Relaxed structures: Ga4P2AsSb

In Ga4P2AsSb, every Ga atom was replaced by B, Al or In. Each began in the structure of Ga4P2AsSb, and the atoms and the lattice relaxed within its symmetry.

Ga4P2AsSb (Cm), relaxed in PBEsol (our DFT code):
{"group": "Cm", "cell": {"a": 13.29, "b": 4.005, "c": 6.93, "beta": 100.05}, "sites": [["As", "2a", 0.1876, 0, 0.0634], ["Ga", "2a", 0.2556, 0.5, 0.238], ["Ga", "2a", 0.2599, 0, 0.7686], ["Ga", "2a", 0.4865, 0, 0.4954], ["Ga", "2a", 0.4989, 0.5, 0.9985], ["P", "2a", 0.4355, 0.5, 0.3065], ["P", "2a", 0.4396, 0, 0.8173], ["Sb", "2a", 0.1864, 0.5, 0.5622]]}

Ga4P2AsSb (Cm), relaxed in r2SCAN (our DFT code):
{"group": "Cm", "cell": {"a": 13.323, "b": 4.015, "c": 6.95, "beta": 100.04}, "sites": [["As", "2a", 0.1878, 0, 0.0632], ["Ga", "2a", 0.2554, 0.5, 0.238], ["Ga", "2a", 0.2598, 0, 0.7684], ["Ga", "2a", 0.4868, 0, 0.4955], ["Ga", "2a", 0.4991, 0.5, 0.9987], ["P", "2a", 0.4353, 0.5, 0.3065], ["P", "2a", 0.4394, 0, 0.8173], ["Sb", "2a", 0.1866, 0.5, 0.5624]]}

Ga4P2AsSb (Cm), relaxed in vdW-DF (SIESTA):
{"group": "Cm", "cell": {"a": 13.791, "b": 4.159, "c": 7.207, "beta": 100.05}, "sites": [["As", "2a", 0.3119, 0.5, 0.9371], ["Ga", "2a", 0.0014, 0, 0.0013], ["Ga", "2a", 0.0126, 0.5, 0.504], ["Ga", "2a", 0.2406, 0.5, 0.2327], ["Ga", "2a", 0.2444, 0, 0.7609], ["P", "2a", 0.0611, 0.5, 0.1831], ["P", "2a", 0.0648, 0, 0.693], ["Sb", "2a", 0.3131, 0, 0.4378]]}

B4P2AsSb (Cm), relaxed in r2SCAN (our DFT code):
{"group": "Cm", "cell": {"a": 11.223, "b": 3.379, "c": 5.864, "beta": 99.97}, "sites": [["As", "2a", 0.3105, 0.5, 0.938], ["B", "2a", 0.0017, 0, 0.0014], ["B", "2a", 0.0159, 0.5, 0.5051], ["B", "2a", 0.2376, 0.5, 0.2282], ["B", "2a", 0.243, 0, 0.7639], ["P", "2a", 0.0625, 0.5, 0.1835], ["P", "2a", 0.0667, 0, 0.6933], ["Sb", "2a", 0.3121, 0, 0.4365]]}

Al4P2AsSb (Cm), relaxed in PBEsol (our DFT code):
{"group": "Cm", "cell": {"a": 13.353, "b": 4.023, "c": 6.963, "beta": 100.04}, "sites": [["Al", "2a", 0.2559, 0.5, 0.2365], ["Al", "2a", 0.2604, 0, 0.7701], ["Al", "2a", 0.4856, 0, 0.495], ["Al", "2a", 0.4989, 0.5, 0.9987], ["As", "2a", 0.1869, 0, 0.064], ["P", "2a", 0.436, 0.5, 0.3062], ["P", "2a", 0.4407, 0, 0.8183], ["Sb", "2a", 0.1857, 0.5, 0.5612]]}

Al4P2AsSb (Cm), relaxed in r2SCAN (our DFT code):
{"group": "Cm", "cell": {"a": 13.379, "b": 4.029, "c": 6.979, "beta": 100.03}, "sites": [["Al", "2a", 0.2556, 0.5, 0.2365], ["Al", "2a", 0.2602, 0, 0.7699], ["Al", "2a", 0.4859, 0, 0.4952], ["Al", "2a", 0.4991, 0.5, 0.999], ["As", "2a", 0.1871, 0, 0.0637], ["P", "2a", 0.4357, 0.5, 0.3062], ["P", "2a", 0.4404, 0, 0.8182], ["Sb", "2a", 0.1859, 0.5, 0.5613]]}

In4P2AsSb (Cm), relaxed in PBEsol (our DFT code):
{"group": "Cm", "cell": {"a": 14.305, "b": 4.304, "c": 7.454, "beta": 100.04}, "sites": [["As", "2a", 0.187, 0, 0.0636], ["In", "2a", 0.2555, 0.5, 0.2391], ["In", "2a", 0.2595, 0, 0.7675], ["In", "2a", 0.487, 0, 0.4956], ["In", "2a", 0.4989, 0.5, 0.9986], ["P", "2a", 0.4363, 0.5, 0.3069], ["P", "2a", 0.4402, 0, 0.8173], ["Sb", "2a", 0.1856, 0.5, 0.5614]]}

In4P2AsSb (Cm), relaxed in vdW-DF (SIESTA):
{"group": "Cm", "cell": {"a": 14.829, "b": 4.467, "c": 7.737, "beta": 100.04}, "sites": [["As", "2a", 0.1875, 0, 0.0635], ["In", "2a", 0.2552, 0.5, 0.2399], ["In", "2a", 0.2589, 0, 0.7663], ["In", "2a", 0.4878, 0, 0.4958], ["In", "2a", 0.4989, 0.5, 0.9986], ["P", "2a", 0.4359, 0.5, 0.307], ["P", "2a", 0.4396, 0, 0.8169], ["Sb", "2a", 0.1861, 0.5, 0.5618]]}

Al4P2AsSb (Cm), held on the lattice of Ga4P2AsSb, relaxed in PBEsol (our DFT code):
{"group": "Cm", "cell": {"a": 13.29, "b": 4.005, "c": 6.93, "beta": 100.05}, "sites": [["Al", "2a", 0.2559, 0.5, 0.2364], ["Al", "2a", 0.2604, 0, 0.7702], ["Al", "2a", 0.4854, 0, 0.495], ["Al", "2a", 0.4989, 0.5, 0.9987], ["As", "2a", 0.1868, 0, 0.0641], ["P", "2a", 0.4362, 0.5, 0.3062], ["P", "2a", 0.4409, 0, 0.8184], ["Sb", "2a", 0.1856, 0.5, 0.5611]]}

Al4P2AsSb (Cm), held on the lattice of Ga4P2AsSb, relaxed in r2SCAN (our DFT code):
{"group": "Cm", "cell": {"a": 13.323, "b": 4.015, "c": 6.95, "beta": 100.04}, "sites": [["Al", "2a", 0.2556, 0.5, 0.2364], ["Al", "2a", 0.2603, 0, 0.7701], ["Al", "2a", 0.4857, 0, 0.4951], ["Al", "2a", 0.4991, 0.5, 0.9989], ["As", "2a", 0.187, 0, 0.0639], ["P", "2a", 0.4358, 0.5, 0.3061], ["P", "2a", 0.4406, 0, 0.8183], ["Sb", "2a", 0.1858, 0.5, 0.5613]]}
